Computed properties of Rb2PdF6 (P-3m1)

Rb2PdF6 was built from K2PdF6 (P-3m1) by replacing K by Rb.

How was it computed?
Our DFT code relaxed the cell in r2SCAN, with our DFT code's soft PAW datasets, plane waves to 500 eV, Gaussian smearing of 0.02 eV. A copy was also relaxed with the hybrid HSE06 (our DFT code) and PBEsol (our DFT code).

Computing times, on virtual CPUs of a shared AMD EPYC server
Method | k-points | One run
r2SCAN (our DFT code) | 6×6×6 | 32 s on 1 CPU
PBEsol (our DFT code) | 6×6×6 | 17 s on 1 CPU
r2SCAN+D3(BJ) (our DFT code) | 6×6×6 | 26 s on 1 CPU
DD-r2SCANH (VASP) | 3×3×3 | not given
HSE06 (our DFT code) | 4×4×4 | 61 s on 1 CPU
One run is the wall time to compute the 9-atom cell from scratch, at fixed geometry with those k-points, plus any analysis of its bands, orbitals and charges, which differs between methods. One run of DD-r2SCANH (VASP) leaves out the run for its permittivity. Semilocal runs correct the energies, forces and stresses of HSE06 (our DFT code) for a coarse k-mesh, and a single run's time leaves them out.

The HSE06 k-mesh is coarse, which can put its gap about 0.05 eV off.

Where are the atoms?
The crystal is trigonal (P-3m1). Its primitive cell in extended XYZ format, in Å:
9
Lattice="5.9029 0 0 -2.9514 5.112 0 0 0 4.7957" pbc="T T T"
F -1.562 4.31 3.74
F 4.513 0.802 1.056
F 0 1.605 3.74
F 2.951 3.508 1.056
F 1.562 4.31 3.74
F 1.39 0.802 1.056
Rb 0 3.408 1.387
Rb 2.951 1.704 3.409
Pd 0 0 0

Pd has 6 F at 1.92 Å.

What is known of its stability?
At 0 K, r2SCAN finds no imaginary vibration at the zone centre.

What does the calculation predict?
Property | r2SCAN | HSE06 | PBEsol
Band gap (eV) | 2.70 | 4.65 | 2.20
Formation energy (eV/atom) | −2.345 | −2.200 | −2.134
Volume per atom (Å³) | 16.08 | 16.94 | 16.22
Mean static permittivity | 5.6 | n/a | 6.8
Bulk modulus (GPa) | n/a | 21 | 23
Long-wavelength refractive index | 1.57 | n/a | 1.59

In r2SCAN the gap is nearly direct; the valence edge is mainly F p and Pd d; the conduction edge is mainly Pd d and F p. The hybrid DD-r2SCANH in the program VASP disagrees on the band gap, giving 7.44 eV. BLYP in the program VASP disagrees on the volume per atom, giving 18.20 Å³. PBEsol+DMFT in the program w2dynamics has no result, as its self-consistent loop didn't settle.